Relaxed structures: InSb

In InSb, one In atom in 18 was replaced by Al, Sn or Pb. All runs used one cell of 36 atoms, in which the atoms and the lattice relaxed.

Al substituting for In in InSb (P3m1), 1 in 18, relaxed in PBEsol (VASP):
{"group": "R3m", "cell": {"a": 13.758, "c": 22.662}, "sites": [["Al", "3a", 0, 0, 0.7179], ["In", "3a", 0, 0, 0.0519], ["In", "3a", 0, 0, 0.3846], ["In", "9b", 0.2204, 0.1102, 0.8836], ["In", "9b", 0.2208, 0.1104, 0.5532], ["In", "9b", 0.2221, 0.4442, 0.885], ["In", "18c", 0.0003, 0.3323, 0.7183], ["Sb", "3a", 0, 0, 0.1763], ["Sb", "3a", 0, 0, 0.5091], ["Sb", "3a", 0, 0, 0.8372], ["Sb", "9b", 0.2136, 0.1068, 0.6783], ["Sb", "9b", 0.2215, 0.1108, 0.0086], ["Sb", "9b", 0.222, 0.4441, 0.0095], ["Sb", "18c", 0.0009, 0.3337, 0.1765]]}

Sn substituting for In in InSb (P3m1), 1 in 18, relaxed in PBEsol (VASP):
{"group": "R3m", "cell": {"a": 13.901, "c": 22.556}, "sites": [["In", "3a", 0, 0, 0.0511], ["In", "3a", 0, 0, 0.3857], ["In", "9b", 0.2211, 0.1105, 0.2183], ["In", "9b", 0.2212, 0.4424, 0.5492], ["In", "9b", 0.2221, 0.111, 0.5504], ["In", "18c", 0.0005, 0.331, 0.0517], ["Sb", "3a", 0, 0, 0.1767], ["Sb", "3a", 0, 0, 0.5112], ["Sb", "3a", 0, 0, 0.8439], ["Sb", "9b", 0.2203, 0.4406, 0.3435], ["Sb", "9b", 0.2211, 0.1105, 0.0086], ["Sb", "9b", 0.2213, 0.1106, 0.3438], ["Sb", "18c", 0.0013, 0.3346, 0.8439], ["Sn", "3a", 0, 0, 0.7165]]}

Pb substituting for In in InSb (P3m1), 1 in 18, spin-polarized, relaxed in PBEsol (VASP):
{"group": "R3m", "cell": {"a": 13.887, "c": 22.672}, "sites": [["In", "3a", 0, 0, 0.3843], ["In", "3a", 0, 0, 0.719], ["In", "9b", 0.221, 0.442, 0.8844], ["In", "9b", 0.2213, 0.1106, 0.5517], ["In", "9b", 0.2217, 0.4434, 0.5499], ["In", "18c", 0.0012, 0.3358, 0.0516], ["Pb", "3a", 0, 0, 0.0508], ["Sb", "3a", 0, 0, 0.1814], ["Sb", "3a", 0, 0, 0.5096], ["Sb", "3a", 0, 0, 0.8441], ["Sb", "9b", 0.2175, 0.4351, 0.6751], ["Sb", "9b", 0.2213, 0.1107, 0.6768], ["Sb", "9b", 0.222, 0.111, 0.3428], ["Sb", "18c", 0.0011, 0.3338, 0.1765]]}
